Relaxed structures: SrCaY4O8

Biaxial strain was applied to SrCaY4O8 in the (001) plane. Positive strain is tensile. The atoms and the rest of the lattice relaxed, so that the only stress is the imposed one.

SrCaY4O8 (F-43m), relaxed in r2SCAN (VASP):
{"group": "F-43m", "cell": {"a": 9.701}, "sites": [["Ca", "4d", 0.25, 0.25, 0.75], ["O", "16e", 0.112, 0.112, 0.888], ["O", "16e", 0.1423, 0.1423, 0.3577], ["Sr", "4b", 0, 0, 0.5], ["Y", "16e", 0.1252, 0.1252, 0.1252]]}

SrCaY4O8 (F-43m), -0.8% biaxial strain in the (001) plane, relaxed in r2SCAN (VASP):
{"group": "I-4m2", "cell": {"a": 6.805, "c": 9.796}, "sites": [["Ca", "2d", 0, 0.5, 0.75], ["O", "8i", 0, 0.2262, 0.8899], ["O", "8i", 0, 0.2823, 0.3558], ["Sr", "2b", 0, 0, 0.5], ["Y", "8i", 0, 0.2504, 0.1253]]}

SrCaY4O8 (F-43m), -0.8% biaxial strain in the (001) plane, relaxed in PBEsol (Quantum ESPRESSO):
{"group": "I-4m2", "cell": {"a": 6.756, "c": 9.726}, "sites": [["Ca", "2d", 0, 0.5, 0.75], ["O", "8i", 0, 0.2268, 0.8896], ["O", "8i", 0, 0.2817, 0.3561], ["Sr", "2b", 0, 0, 0.5], ["Y", "8i", 0, 0.2503, 0.1253]]}

SrCaY4O8 (F-43m), -1.6% biaxial strain in the (001) plane, relaxed in r2SCAN (VASP):
{"group": "I-4m2", "cell": {"a": 6.75, "c": 9.889}, "sites": [["Ca", "2d", 0, 0.5, 0.75], ["O", "8i", 0, 0.2284, 0.8918], ["O", "8i", 0, 0.28, 0.3539], ["Sr", "2b", 0, 0, 0.5], ["Y", "8i", 0, 0.2503, 0.1254]]}

SrCaY4O8 (F-43m), -1.6% biaxial strain in the (001) plane, relaxed in PBEsol (Quantum ESPRESSO):
{"group": "I-4m2", "cell": {"a": 6.701, "c": 9.818}, "sites": [["Ca", "2d", 0, 0.5, 0.75], ["O", "8i", 0, 0.2291, 0.8915], ["O", "8i", 0, 0.2794, 0.3542], ["Sr", "2b", 0, 0, 0.5], ["Y", "8i", 0, 0.2502, 0.1253]]}

SrCaY4O8 (F-43m), -2.4% biaxial strain in the (001) plane, relaxed in r2SCAN (VASP):
{"group": "I-4m2", "cell": {"a": 6.695, "c": 9.979}, "sites": [["Ca", "2d", 0, 0.5, 0.75], ["O", "8i", 0, 0.2307, 0.8936], ["O", "8i", 0, 0.2777, 0.3521], ["Sr", "2b", 0, 0, 0.5], ["Y", "8i", 0, 0.2501, 0.1254]]}

SrCaY4O8 (F-43m), -2.4% biaxial strain in the (001) plane, relaxed in PBEsol (Quantum ESPRESSO):
{"group": "I-4m2", "cell": {"a": 6.647, "c": 9.907}, "sites": [["Ca", "2d", 0, 0.5, 0.75], ["O", "8i", 0, 0.2315, 0.8933], ["O", "8i", 0, 0.277, 0.3523], ["Sr", "2b", 0, 0, 0.5], ["Y", "8i", 0, 0.2501, 0.1254]]}

SrCaY4O8 (F-43m), -2.4% biaxial strain in the (001) plane, other dimensions held, relaxed in r2SCAN (VASP):
{"group": "I-4m2", "cell": {"a": 6.695, "c": 9.701}, "sites": [["Ca", "2d", 0, 0.5, 0.75], ["O", "8i", 0, 0.2287, 0.8902], ["O", "8i", 0, 0.2802, 0.3554], ["Sr", "2b", 0, 0, 0.5], ["Y", "8i", 0, 0.2502, 0.1252]]}

SrCaY4O8 (F-43m), -2.4% biaxial strain in the (001) plane, other dimensions held, relaxed in PBEsol (Quantum ESPRESSO):
{"group": "I-4m2", "cell": {"a": 6.647, "c": 9.631}, "sites": [["Ca", "2d", 0, 0.5, 0.75], ["O", "8i", 0, 0.2294, 0.8899], ["O", "8i", 0, 0.2795, 0.3557], ["Sr", "2b", 0, 0, 0.5], ["Y", "8i", 0, 0.2501, 0.1252]]}
